Relaxed structures: GaGeTe

The amount of As in GaGeTe was varied, by putting it in place of one Te atom in cells of 24 and 12 atoms. In each cell the atoms and the lattice relaxed.

GaGeTe (R-3m), relaxed in PBE+D3(BJ) (VASP):
{"group": "R-3m", "cell": {"a": 4.07, "c": 34.604}, "sites": [["Ga", "6c", 0, 0, 0.2512], ["Ge", "6c", 0, 0, 0.3218], ["Te", "6c", 0, 0, 0.1191]]}

As substituting for Te in GaGeTe (R-3m), 12.5% As, relaxed in PBE+D3(BJ) (VASP):
{"group": "R3m", "cell": {"a": 8.125, "c": 33.77}, "sites": [["As", "3a", 0, 0, 0.1203], ["Ga", "3a", 0, 0, 0.2507], ["Ga", "3a", 0, 0, 0.7504], ["Ga", "9b", 0.0003, 0.5001, 0.2492], ["Ga", "9b", 0.0274, 0.5137, 0.7521], ["Ge", "3a", 0, 0, 0.3235], ["Ge", "3a", 0, 0, 0.6777], ["Ge", "9b", 0.0012, 0.5006, 0.6792], ["Ge", "9b", 0.1673, 0.3345, 0.6551], ["Te", "3a", 0, 0, 0.8784], ["Te", "9b", 0.0025, 0.5013, 0.8786], ["Te", "9b", 0.0027, 0.5013, 0.1188]]}

As substituting for Te in GaGeTe (R-3m), 25% As, relaxed in PBE+D3(BJ) (VASP):
12
Lattice="4.0401 0 0 -2.0201 3.4989 0 -2.0201 -1.1663 22.2886" pbc="T T T"
Ge 2.02 1.166 0.619
Ga 2.02 1.166 3.131
As 0 0 3.926
Te 2.02 1.166 6.838
Ga 0 0 8.136
Ge 0 0 10.591
Ge 0 2.333 11.396
Ga 0 2.333 13.841
Te -2.02 1.166 15.133
Te 0 2.333 18.359
Ga -2.02 1.166 19.654
Ge -2.02 1.166 22.107
